Relaxed structures: FePt2Ni

Films of FePt2Ni with (100) faces were cut to different thicknesses. Each has the bulk's composition, and bare surfaces. The in-plane lattice was held at the bulk's, and all atoms relaxed.

FePt2Ni (I-4m2), spin-polarized, relaxed in r2SCAN:
{"group": "I-4m2", "cell": {"a": 3.752, "c": 7.701}, "sites": [["Fe", "2a", 0, 0, 0], ["Ni", "2d", 0, 0.5, 0.75], ["Pt", "2b", 0, 0, 0.5], ["Pt", "2c", 0, 0.5, 0.25]]}

FePt2Ni (I-4m2), spin-polarized, relaxed in PBEsol:
{"group": "I-4m2", "cell": {"a": 3.724, "c": 7.618}, "sites": [["Fe", "2a", 0, 0, 0], ["Ni", "2d", 0, 0.5, 0.75], ["Pt", "2b", 0, 0, 0.5], ["Pt", "2c", 0, 0.5, 0.25]]}

FePt2Ni (I-4m2), spin-polarized, relaxed in r2SCAN+rVV10:
{"group": "I-4m2", "cell": {"a": 3.738, "c": 7.674}, "sites": [["Fe", "2a", 0, 0, 0], ["Ni", "2d", 0, 0.5, 0.75], ["Pt", "2b", 0, 0, 0.5], ["Pt", "2c", 0, 0.5, 0.25]]}

The (100) surface of FePt2Ni (I-4m2), 3.7 Å film, spin-polarized, relaxed in r2SCAN:
8
Lattice="7.7004 0 0 0 3.7526 0 0 0 14.8618" pbc="T T F"
Pt 5.788 0 6.475
Pt 0.028 1.876 6.545
Fe 3.89 1.876 6.628
Ni 1.844 0 6.697
Fe 0.04 0 8.234
Ni 5.695 1.876 8.165
Pt 3.878 0 8.317
Pt 1.938 1.876 8.386

The (100) surface of FePt2Ni (I-4m2), 3.7 Å film, spin-polarized, relaxed in PBEsol:
8
Lattice="7.6178 0 0 0 3.7236 0 0 0 14.8618" pbc="T T F"
Pt 5.731 0 6.468
Pt 0.038 1.862 6.54
Fe 3.804 1.862 6.641
Ni 1.854 0 6.702
Fe 7.612 0 8.22
Ni 5.662 1.862 8.16
Pt 3.847 0 8.322
Pt 1.922 1.862 8.393

The (100) surface of FePt2Ni (I-4m2), 3.7 Å film, spin-polarized, relaxed in r2SCAN+rVV10:
8
Lattice="7.6745 0 0 0 3.7377 0 0 0 14.8618" pbc="T T F"
Pt 5.766 0 6.462
Pt 0.038 1.869 6.541
Fe 3.855 1.869 6.624
Ni 1.852 0 6.709
Fe 0.017 0 8.238
Ni 5.69 1.869 8.152
Pt 3.876 0 8.321
Pt 1.929 1.869 8.399

The (100) surface of FePt2Ni (I-4m2), 5.6 Å film, spin-polarized, relaxed in r2SCAN:
12
Lattice="7.7004 0 0 0 3.7526 0 0 0 16.7236" pbc="T T F"
Pt 5.768 0 6.537
Pt 0.014 1.876 6.495
Ni 1.839 0 6.638
Fe 3.969 1.876 6.581
Pt 3.811 0 8.362
Fe 7.689 0 8.362
Pt 1.935 1.876 8.362
Ni 5.736 1.876 8.362
Ni 1.839 0 10.086
Fe 3.969 1.876 10.142
Pt 5.768 0 10.187
Pt 0.014 1.876 10.229

The (100) surface of FePt2Ni (I-4m2), 5.6 Å film, spin-polarized, relaxed in PBEsol:
12
Lattice="7.6178 0 0 0 3.7236 0 0 0 16.7236" pbc="T T F"
Pt 5.716 0 6.544
Pt 0.014 1.862 6.52
Fe 3.868 1.862 6.578
Ni 1.844 0 6.653
Fe 0 0 8.362
Pt 3.802 0 8.362
Pt 1.932 1.862 8.362
Ni 5.662 1.862 8.362
Ni 1.844 0 10.071
Fe 3.868 1.862 10.146
Pt 5.716 0 10.18
Pt 0.014 1.862 10.204

The (100) surface of FePt2Ni (I-4m2), 5.6 Å film, spin-polarized, relaxed in r2SCAN+rVV10:
12
Lattice="7.6745 0 0 0 3.7377 0 0 0 16.7236" pbc="T T F"
Pt 5.747 0 6.538
Pt 0.016 1.869 6.5
Ni 1.847 0 6.636
Fe 3.935 1.869 6.57
Pt 3.808 0 8.362
Fe 7.665 0 8.362
Pt 1.931 1.869 8.362
Ni 5.713 1.869 8.362
Ni 1.847 0 10.088
Pt 5.747 0 10.185
Pt 0.016 1.869 10.223
Fe 3.935 1.869 10.153

The (100) surface of FePt2Ni (I-4m2), 7.4 Å film, spin-polarized, relaxed in r2SCAN:
16
Lattice="7.7004 0 0 0 3.7526 0 0 0 18.5854" pbc="T T F"
Pt 5.766 0 6.501
Pt 0.023 1.876 6.478
Ni 1.852 0 6.648
Fe 3.963 1.876 6.606
Pt 3.841 0 8.331
Fe 7.677 0 8.291
Ni 5.752 1.876 8.34
Pt 1.928 1.876 8.367
Ni 1.902 0 10.245
Pt 5.778 0 10.219
Fe 3.826 1.876 10.294
Pt 7.692 1.876 10.254
Ni 5.702 1.876 11.937
Fe 0.113 0 11.979
Pt 3.874 0 12.107
Pt 1.915 1.876 12.085

The (100) surface of FePt2Ni (I-4m2), 7.4 Å film, spin-polarized, relaxed in PBEsol:
16
Lattice="7.6178 0 0 0 3.7236 0 0 0 18.5854" pbc="T T F"
Pt 5.707 0 6.521
Pt 0.024 1.862 6.502
Fe 3.854 1.862 6.608
Ni 1.868 0 6.656
Pt 3.809 0 8.34
Fe 7.607 0 8.29
Ni 5.688 1.862 8.348
Pt 1.914 1.862 8.379
Ni 1.879 0 10.237
Pt 5.723 0 10.206
Pt 0 1.862 10.245
Fe 3.798 1.862 10.295
Ni 5.677 1.862 11.93
Fe 0.045 0 11.977
Pt 3.833 0 12.084
Pt 1.898 1.862 12.064

The (100) surface of FePt2Ni (I-4m2), 7.4 Å film, spin-polarized, relaxed in r2SCAN+rVV10:
16
Lattice="7.6745 0 0 0 3.7377 0 0 0 18.5854" pbc="T T F"
Pt 5.743 0 6.506
Pt 0.027 1.869 6.484
Ni 1.856 0 6.648
Fe 3.933 1.869 6.601
Pt 3.831 0 8.337
Fe 7.653 0 8.292
Ni 5.733 1.869 8.34
Pt 1.922 1.869 8.373
Ni 1.896 0 10.245
Pt 5.76 0 10.212
Pt 7.668 1.869 10.249
Fe 3.816 1.869 10.293
Ni 5.694 1.869 11.937
Fe 0.095 0 11.984
Pt 3.864 0 12.101
Pt 1.906 1.869 12.08

The (100) surface of FePt2Ni (I-4m2), 9.3 Å film, spin-polarized, relaxed in r2SCAN:
20
Lattice="7.7004 0 0 0 3.7526 0 0 0 20.4472" pbc="T T F"
Pt 5.776 0 6.508
Pt 0.021 1.876 6.474
Ni 1.84 0 6.637
Fe 3.98 1.876 6.586
Pt 3.837 0 8.317
Fe 7.687 0 8.313
Pt 1.931 1.876 8.356
Ni 5.748 1.876 8.356
Ni 1.926 0 10.224
Pt 5.765 0 10.224
Fe 3.83 1.876 10.224
Pt 7.694 1.876 10.224
Pt 3.837 0 12.13
Fe 7.687 0 12.134
Pt 1.931 1.876 12.092
Ni 5.748 1.876 12.091
Ni 1.84 0 13.81
Pt 5.776 0 13.939
Fe 3.98 1.876 13.861
Pt 0.021 1.876 13.973

The (100) surface of FePt2Ni (I-4m2), 9.3 Å film, spin-polarized, relaxed in PBEsol:
20
Lattice="7.6178 0 0 0 3.7236 0 0 0 20.4472" pbc="T T F"
Pt 5.718 0 6.536
Pt 0.022 1.862 6.506
Fe 3.858 1.862 6.596
Ni 1.857 0 6.654
Pt 3.81 0 8.335
Fe 7.615 0 8.324
Pt 1.916 1.862 8.374
Ni 5.685 1.862 8.362
Ni 1.896 0 10.224
Pt 5.713 0 10.224
Fe 3.803 1.862 10.224
Pt 7.614 1.862 10.224
Pt 3.81 0 12.112
Fe 7.615 0 12.124
Pt 1.916 1.862 12.074
Ni 5.685 1.862 12.085
Ni 1.857 0 13.793
Pt 5.718 0 13.911
Pt 0.022 1.862 13.941
Fe 3.858 1.862 13.851

The (100) surface of FePt2Ni (I-4m2), 9.3 Å film, spin-polarized, relaxed in r2SCAN+rVV10:
20
Lattice="7.6745 0 0 0 3.7377 0 0 0 20.4472" pbc="T T F"
Pt 5.753 0 6.516
Pt 0.023 1.869 6.484
Ni 1.847 0 6.641
Fe 3.946 1.869 6.585
Pt 3.828 0 8.327
Fe 7.662 0 8.317
Pt 1.925 1.869 8.364
Ni 5.73 1.869 8.359
Ni 1.918 0 10.224
Pt 5.748 0 10.224
Fe 3.82 1.869 10.224
Pt 7.669 1.869 10.224
Pt 3.828 0 12.12
Fe 7.662 0 12.13
Pt 1.925 1.869 12.083
Ni 5.73 1.869 12.088
Ni 1.847 0 13.806
Pt 5.753 0 13.931
Fe 3.946 1.869 13.863
Pt 0.023 1.869 13.963
